Gd2VAsO8 (I-4m2)

This crystal was modelled from GdVO4 (I41/amd) by making a 1 + 1 superlattice of V and As (001) planes.

We optimised the atoms and lattice with plane-wave PBEsol in our DFT code, keeping the symmetry. We then ran the hybrid HSE06 (our DFT code) and optB88-vdW+U+SOC (VASP; U = 4 eV on V d, U = 6 eV on Gd f) on the result.

Computing times, on virtual CPUs of a shared AMD EPYC server
Method | k-points | One run
PBEsol (our DFT code) | 5×5×5 | 80 s on 1 CPU
optB88-vdW+U+SOC (VASP) | 5×5×5 | not given
r2SCAN (VASP) | 5×5×5 | not given
HSE06 (our DFT code) | 3×3×3 | 75 s on 2 CPUs
HISS (our DFT code) | 3×3×3 | 85 s on 2 CPUs
One run is the wall time to compute the 12-atom cell from scratch, at fixed geometry with those k-points, plus any analysis of its bands, orbitals and charges, which differs between methods. Semilocal runs correct the energies, forces and stresses of HSE06 (our DFT code) and HISS (our DFT code) for a coarse k-mesh, and a single run's time leaves them out.

PBEsol: Without U the 4f levels lie too near the Fermi level. HSE06: An open 4f shell can settle in one of several states, which need not be the lowest. optB88-vdW+U+SOC: An open 4f shell can settle in one of several states; under U, a partly filled d shell can settle in a state that isn't the lowest; the spins' axis needn't be the easy one; the orbital moments and any gap depend on which of an open shell's states the run finds, which needn't be the lowest. The HSE06 k-mesh is coarse, which can put its gap about 0.05 eV off. Bulk Gd2VAsO8 (1 + 1 superlattice) was computed with parallel spins. At its relaxed geometry under PBEsol, the lower of two antiparallel starts ends within 15 meV per magnetic atom, so the true order is left open.

Property | Method and value
Band gap (eV) | PBEsol gives 3.42, HSE06 gives 5.05, optB88-vdW+U+SOC gives 3.76
Formation energy (eV/atom) | PBEsol gives −2.744
Spin moment per atom (μB) | PBEsol gives 1.17, HSE06 gives 1.17, optB88-vdW+U+SOC gives 1.16
Volume per atom (Å³) | PBEsol gives 13.50

In PBEsol the valence edge is mainly O p; the conduction edge is mainly Gd f and V d.

At 0 K, PBEsol finds no imaginary vibration at the zone centre.

The crystal is tetragonal, I-4m2 (No. 119), with a = 7.163 Å, c = 6.316 Å. Its sites are O 8i (0.181, 0, 0.326), 8i (0, 0.317, 0.076); As 2b (0, 0, 1/2); V 2c (0, 1/2, 1/4); Gd 2d (1/2, 0, 1/4), 2a (0, 0, 0).